Computed properties of Cr2MoO9 (Cmmm)

Cr2MoO9 was modelled from W2MoO9 (Cmmm; itself made from WO3 by substitution) by replacing W by Cr.

We optimised the atoms and lattice with plane-wave PBEsol in VASP, keeping the symmetry. For comparison we relaxed it with the machine-learned potential PET-MAD-S 1.6.

Computing times, on virtual CPUs of a shared server
Method | k-points | One run
PBEsol (VASP) | 5×5×9 | 2.8 min on 2 CPUs
TPSS (VASP) | 5×5×9 | 3.9 min on 4 CPUs
PET-MAD-S 1.6 | n/a | under 1 s on 1 CPU
One run is the wall time to compute the 12-atom cell from scratch, at fixed geometry with those k-points, plus any analysis of its bands, orbitals and charges, which differs between methods.

A machine-learned potential finds that this structure, once disturbed, distorts and gains at least 217 meV per atom. The density of states is a broadened average over interpolated bands, and can be 20% or more from the value at the Fermi level itself. The orbitals' densities at the program's own Fermi level add up to more than the PBEsol density of states. Two such values in three are over 10% too low, and some by half. The properties listed below are for a state with no moment on Cr.

Method | Formation energy (eV/atom) | Volume per atom (Å³) | Bulk modulus (GPa) | Density of states within 0.4 eV of E_F (states/eV per atom)
PBEsol | −1.535 | 13.32 | n/a | 0.34
PET-MAD-S 1.6 | n/a | 13.36 | 174 | n/a

It has no band gap in PBEsol, and the states at the Fermi level are mainly O p and Cr d.

At 0 K, PET-MAD-S 1.6 finds it unstable, with imaginary vibration at the zone centre (down to 570i cm⁻¹).

data_Cr2MoO9
_symmetry_space_group_name_H-M 'Cmmm'
_symmetry_Int_Tables_number 65
_cell_length_a 6.957
_cell_length_b 12.515
_cell_length_c 3.673
_cell_angle_alpha 90
_cell_angle_beta 90
_cell_angle_gamma 90
loop_
_atom_site_label
_atom_site_fract_x
_atom_site_fract_y
_atom_site_fract_z
O1 0.3148 0.1109 0
O2 0 0.2199 0
O3 0.25 0.25 0.5
O4 0 0.5 0.5
Mo1 0 0.5 0
Cr1 0.25 0.25 0